Relaxed structures: MgAu6Ge

In MgAu6Ge, one Ge atom in 4 was replaced by As or Sn. All runs used one cell of 32 atoms, in which the atoms and the lattice relaxed.

MgAu6Ge (P4/mmm), relaxed in r2SCAN (doubtful: the k-mesh, or the interpolation on it, may be too coarse):
{"group": "P4/mmm", "cell": {"a": 4.079, "c": 8.459}, "sites": [["Au", "1c", 0.5, 0.5, 0], ["Au", "1d", 0.5, 0.5, 0.5], ["Au", "4i", 0, 0.5, 0.2442], ["Ge", "1b", 0, 0, 0.5], ["Mg", "1a", 0, 0, 0]]}

MgAu6Ge (P4/mmm), relaxed in PBEsol (doubtful: the k-mesh, or the interpolation on it, may be too coarse):
{"group": "P4/mmm", "cell": {"a": 4.089, "c": 8.195}, "sites": [["Au", "1c", 0.5, 0.5, 0], ["Au", "1d", 0.5, 0.5, 0.5], ["Au", "4i", 0, 0.5, 0.2466], ["Ge", "1b", 0, 0, 0.5], ["Mg", "1a", 0, 0, 0]]}

MgAu6Ge (P4/mmm), relaxed in r2SCAN+SOC (doubtful: the k-mesh, or the interpolation on it, may be too coarse):
{"group": "P4/mmm", "cell": {"a": 4.089, "c": 8.33}, "sites": [["Au", "1c", 0.5, 0.5, 0], ["Au", "1d", 0.5, 0.5, 0.5], ["Au", "4i", 0, 0.5, 0.2448], ["Ge", "1b", 0, 0, 0.5], ["Mg", "1a", 0, 0, 0]]}

MgAu6Ge (P4/mmm), relaxed in HSE06:
{"group": "P4/mmm", "cell": {"a": 4.122, "c": 8.289}, "sites": [["Au", "1c", 0.5, 0.5, 0], ["Au", "1d", 0.5, 0.5, 0.5], ["Au", "4i", 0, 0.5, 0.2464], ["Ge", "1b", 0, 0, 0.5], ["Mg", "1a", 0, 0, 0]]}

As substituting for Ge in MgAu6Ge (P4/mmm), 1 in 4, relaxed in r2SCAN (doubtful: the k-mesh, or the interpolation on it, may be too coarse):
{"group": "I4/mmm", "cell": {"a": 8.201, "c": 16.747}, "sites": [["As", "2a", 0, 0, 0], ["Au", "8f", 0.25, 0.25, 0.25], ["Au", "8h", 0.248, 0.248, 0], ["Au", "16n", 0, 0.2494, 0.3736], ["Au", "16n", 0, 0.2515, 0.1293], ["Ge", "2b", 0, 0, 0.5], ["Ge", "4c", 0, 0.5, 0], ["Mg", "4d", 0, 0.5, 0.25], ["Mg", "4e", 0, 0, 0.2508]]}

As substituting for Ge in MgAu6Ge (P4/mmm), 1 in 4, relaxed in PBEsol (doubtful: the k-mesh, or the interpolation on it, may be too coarse):
{"group": "I4/mmm", "cell": {"a": 8.178, "c": 16.407}, "sites": [["As", "2a", 0, 0, 0], ["Au", "8f", 0.25, 0.25, 0.25], ["Au", "8h", 0.2485, 0.2485, 0], ["Au", "16n", 0, 0.2496, 0.3741], ["Au", "16n", 0, 0.2511, 0.1277], ["Ge", "2b", 0, 0, 0.5], ["Ge", "4c", 0, 0.5, 0], ["Mg", "4d", 0, 0.5, 0.25], ["Mg", "4e", 0, 0, 0.2505]]}

As substituting for Ge in MgAu6Ge (P4/mmm), 1 in 4, relaxed in r2SCAN+SOC (doubtful: the k-mesh, or the interpolation on it, may be too coarse):
{"group": "I4/mmm", "cell": {"a": 8.189, "c": 16.636}, "sites": [["As", "2a", 0, 0, 0], ["Au", "8f", 0.25, 0.25, 0.25], ["Au", "8h", 0.2487, 0.2487, 0], ["Au", "16n", 0, 0.2494, 0.3734], ["Au", "16n", 0, 0.2515, 0.129], ["Ge", "2b", 0, 0, 0.5], ["Ge", "4c", 0, 0.5, 0], ["Mg", "4d", 0, 0.5, 0.25], ["Mg", "4e", 0, 0, 0.2506]]}

As substituting for Ge in MgAu6Ge (P4/mmm), 1 in 4, relaxed in HSE06:
{"group": "I4/mmm", "cell": {"a": 8.262, "c": 16.524}, "sites": [["As", "2a", 0, 0, 0], ["Au", "8f", 0.25, 0.25, 0.25], ["Au", "8h", 0.2475, 0.2475, 0], ["Au", "16n", 0, 0.2494, 0.3744], ["Au", "16n", 0, 0.2514, 0.1283], ["Ge", "2b", 0, 0, 0.5], ["Ge", "4c", 0, 0.5, 0], ["Mg", "4d", 0, 0.5, 0.25], ["Mg", "4e", 0, 0, 0.2509]]}

Sn substituting for Ge in MgAu6Ge (P4/mmm), 1 in 4, relaxed in r2SCAN (doubtful: the k-mesh, or the interpolation on it, may be too coarse):
{"group": "I4/mmm", "cell": {"a": 8.171, "c": 17.01}, "sites": [["Au", "8f", 0.25, 0.25, 0.25], ["Au", "8h", 0.2447, 0.2447, 0.5], ["Au", "16n", 0, 0.25, 0.371], ["Au", "16n", 0, 0.2517, 0.1288], ["Ge", "2b", 0, 0, 0.5], ["Ge", "4c", 0, 0.5, 0], ["Mg", "4d", 0, 0.5, 0.25], ["Mg", "4e", 0, 0, 0.2498], ["Sn", "2a", 0, 0, 0]]}

Sn substituting for Ge in MgAu6Ge (P4/mmm), 1 in 4, relaxed in PBEsol (doubtful: the k-mesh, or the interpolation on it, may be too coarse):
{"group": "I4/mmm", "cell": {"a": 8.15, "c": 16.654}, "sites": [["Au", "8f", 0.25, 0.25, 0.25], ["Au", "8h", 0.2469, 0.2469, 0.5], ["Au", "16n", 0, 0.2496, 0.3728], ["Au", "16n", 0, 0.2523, 0.1282], ["Ge", "2b", 0, 0, 0.5], ["Ge", "4c", 0, 0.5, 0], ["Mg", "4d", 0, 0.5, 0.25], ["Mg", "4e", 0, 0, 0.2501], ["Sn", "2a", 0, 0, 0]]}

Sn substituting for Ge in MgAu6Ge (P4/mmm), 1 in 4, relaxed in r2SCAN+SOC (doubtful: the k-mesh, or the interpolation on it, may be too coarse):
{"group": "I4/mmm", "cell": {"a": 8.156, "c": 16.904}, "sites": [["Au", "8f", 0.25, 0.25, 0.25], ["Au", "8h", 0.2456, 0.2456, 0.5], ["Au", "16n", 0, 0.25, 0.3714], ["Au", "16n", 0, 0.2518, 0.129], ["Ge", "2b", 0, 0, 0.5], ["Ge", "4c", 0, 0.5, 0], ["Mg", "4d", 0, 0.5, 0.25], ["Mg", "4e", 0, 0, 0.25], ["Sn", "2a", 0, 0, 0]]}

Sn substituting for Ge in MgAu6Ge (P4/mmm), 1 in 4, relaxed in HSE06:
{"group": "I4/mmm", "cell": {"a": 8.23, "c": 16.785}, "sites": [["Au", "8f", 0.25, 0.25, 0.25], ["Au", "8h", 0.2466, 0.2466, 0.5], ["Au", "16n", 0, 0.2498, 0.3726], ["Au", "16n", 0, 0.252, 0.1281], ["Ge", "2b", 0, 0, 0.5], ["Ge", "4c", 0, 0.5, 0], ["Mg", "4d", 0, 0.5, 0.25], ["Mg", "4e", 0, 0, 0.25], ["Sn", "2a", 0, 0, 0]]}
